Relaxed structures: CuGeAs2

In CuGeAs2, a fraction x of the Ge atoms was replaced by Sn. Every composition used one cell of 8 atoms with 2 of these sites, and the atoms and the lattice relaxed.

CuGeAs2 (I-42d), relaxed in r2SCAN (our DFT code):
{"group": "I-42d", "cell": {"a": 5.583, "c": 10.909}, "sites": [["As", "8d", 0.234, 0.75, 0.125], ["Cu", "4a", 0, 0, 0], ["Ge", "4b", 0, 0, 0.5]]}

CuGeAs2 (I-42d), relaxed in optPBE-vdW (VASP):
{"group": "I-42d", "cell": {"a": 5.698, "c": 11.109}, "sites": [["As", "8d", 0.2333, 0.75, 0.125], ["Cu", "4a", 0, 0, 0], ["Ge", "4b", 0, 0, 0.5]]}

Cu2SnGeAs4 (I-4), relaxed in PBEsol (our DFT code):
{"group": "I-4", "cell": {"a": 5.621, "c": 11.253}, "sites": [["As", "8g", 0.2171, 0.7351, 0.1181], ["Cu", "2a", 0, 0, 0], ["Cu", "2c", 0, 0.5, 0.25], ["Ge", "2b", 0, 0, 0.5], ["Sn", "2d", 0, 0.5, 0.75]]}

Cu2SnGeAs4 (I-4), relaxed in optPBE-vdW (VASP):
{"group": "I-4", "cell": {"a": 5.771, "c": 11.452}, "sites": [["As", "8g", 0.2201, 0.7353, 0.1183], ["Cu", "2a", 0, 0, 0], ["Cu", "2c", 0, 0.5, 0.25], ["Ge", "2b", 0, 0, 0.5], ["Sn", "2d", 0, 0.5, 0.75]]}

Cu2SnGeAs4 (I-4), relaxed in HSE06 (our DFT code):
{"group": "I-4", "cell": {"a": 5.692, "c": 11.206}, "sites": [["As", "8g", 0.2245, 0.7348, 0.1179], ["Cu", "2a", 0, 0, 0], ["Cu", "2c", 0, 0.5, 0.25], ["Ge", "2b", 0, 0, 0.5], ["Sn", "2d", 0, 0.5, 0.75]]}

CuSnAs2 (I-42d), relaxed in r2SCAN (our DFT code):
{"group": "I-42d", "cell": {"a": 5.741, "c": 11.552}, "sites": [["As", "8d", 0.2073, 0.75, 0.125], ["Cu", "4a", 0, 0, 0], ["Sn", "4b", 0, 0, 0.5]]}

CuSnAs2 (I-42d), relaxed in PBEsol (our DFT code):
{"group": "I-42d", "cell": {"a": 5.703, "c": 11.541}, "sites": [["As", "8d", 0.2036, 0.75, 0.125], ["Cu", "4a", 0, 0, 0], ["Sn", "4b", 0, 0, 0.5]]}

CuSnAs2 (I-42d), relaxed in optPBE-vdW (VASP):
{"group": "I-42d", "cell": {"a": 5.85, "c": 11.768}, "sites": [["As", "8d", 0.2067, 0.75, 0.125], ["Cu", "4a", 0, 0, 0], ["Sn", "4b", 0, 0, 0.5]]}

CuSnAs2 (I-42d), relaxed in HSE06 (our DFT code):
{"group": "I-42d", "cell": {"a": 5.771, "c": 11.515}, "sites": [["As", "8d", 0.2115, 0.75, 0.125], ["Cu", "4a", 0, 0, 0], ["Sn", "4b", 0, 0, 0.5]]}
